Cs2HfCdBr6 (P-3m1)

Cs2HfCdBr6 was derived from CsTiBr3 (P63/mmc) by replacing 50% of the Ti by Hf in an ordered pattern, then replacing Ti by Cd.

PBEsol: plane-wave DFT (VASP), gave the structure

Computing times, on virtual CPUs of a shared server
Method | k-points | One run
PBEsol (VASP) | 5×5×5 | 2.3 min on 2 CPUs
r2SCAN (VASP) | 5×5×5 | 5.6 min on 2 CPUs
HSE06 (VASP) | 3×3×3 | 5.1 min on 8 CPUs
One run is the wall time to compute the 10-atom cell from scratch, at fixed geometry with those k-points, plus any analysis of its bands, orbitals and charges, which differs between methods.

A machine-learned potential finds that this structure, once disturbed, distorts and gains at least 82 meV per atom. The formation energy's elemental references include the Br2 molecule.

The crystal is trigonal, P-3m1 (No. 164), with a = 7.948 Å, c = 6.072 Å. Its sites are Hf 1a (0, 0, 0); Cd 1b (0, 0, 1/2); Br 6i (0.1745, 0.3491, 0.208); Cs 2d (2/3, 1/3, 0.278).

Property | PBEsol
Formation energy (eV/atom) | −1.431
Volume per atom (Å³) | 33.22

It has no band gap in PBEsol. Local-orbital RPBE in the program SIESTA disagrees on the volume per atom, giving 38.22 Å³. The machine-learned potential PET-OMat-S has no result, as its cell changes shape by over a third as it relaxes.

At 0 K, local-orbital RPBE in the program SIESTA finds it unstable, with imaginary vibration at the zone centre (down to 136i cm⁻¹).